Relaxed structures: CaCu3O4

The amount of S in CaCu3O4 was varied, by putting it in place of one O atom in cells of 32, 16 and 8 atoms. In each cell the atoms and the lattice relaxed.

CaCu3O4 (Cmmm), spin-polarized, relaxed in r2SCAN+rVV10:
{"group": "Cmmm", "cell": {"a": 5.411, "b": 10.809, "c": 3.224}, "sites": [["Ca", "2a", 0, 0, 0], ["Cu", "2c", 0, 0.5, 0.5], ["Cu", "4j", 0, 0.2506, 0.5], ["O", "8q", 0.2467, 0.1237, 0.5]]}

S substituting for O in CaCu3O4 (Cmmm), 12.5% S, spin-polarized, relaxed in PBEsol (doubtful):
16
Lattice="2.2226 -5.2604 -0.0179 5.6249 0.6046 3.2885 -5.6915 -0.6102 3.4016" pbc="T T T"
O 0.897 -4.256 1.453
O 0.878 -1.314 1.592
Cu -0.365 -2.831 1.688
Cu 2.148 -2.756 1.78
O -1.802 -1.64 1.813
Cu 2.56 -0.448 1.921
S 4.107 -3.601 2.029
O -1.761 -4.132 2.113
Ca -0.503 -0.205 3.295
Cu 4.91 -4.864 4.598
O 1.344 -3.704 4.812
O 1.237 -1.051 4.76
Cu 2.547 -2.358 4.979
Cu -0.107 -2.592 5.053
O -1.3 -1.202 5.207
Ca 2.271 -5.118 6.485

S substituting for O in CaCu3O4 (Cmmm), 25% S, spin-polarized, relaxed in r2SCAN:
8
Lattice="0 0 -3.6144 -5.6086 0.2779 0 -3.0822 5.9228 0" pbc="T T T"
Cu -2.679 0.17 -1.807
S -4.445 1.591 -1.807
O -1.602 1.736 -1.807
Cu -2.909 3.112 -1.807
Cu -5.816 3.286 -1.807
O -4.335 4.582 -1.807
O -7.134 4.729 -1.807
Ca -3.039 5.459 0

S substituting for O in CaCu3O4 (Cmmm), 25% S, spin-polarized, relaxed in PBEsol:
8
Lattice="0 0 -3.6411 -5.5028 0.3343 0 -3.0803 5.9916 0" pbc="T T T"
Cu -2.598 0.215 -1.821
S -4.434 1.618 -1.821
O -1.647 1.844 -1.821
Cu -2.952 3.182 -1.821
Cu -5.715 3.362 -1.821
O -4.269 4.644 -1.821
O -7.026 4.83 -1.821
Ca -2.94 5.44 0

S substituting for O in CaCu3O4 (Cmmm), 25% S, spin-polarized, relaxed in r2SCAN+rVV10:
8
Lattice="0 0 -3.5412 -5.612 0.2314 0 -3.038 5.8631 0" pbc="T T T"
Cu -2.685 0.131 -1.771
S -4.404 1.556 -1.771
O -1.559 1.673 -1.771
Cu -2.869 3.064 -1.771
Cu -5.798 3.217 -1.771
O -4.316 4.518 -1.771
O -7.121 4.647 -1.771
Ca -3.041 5.455 0
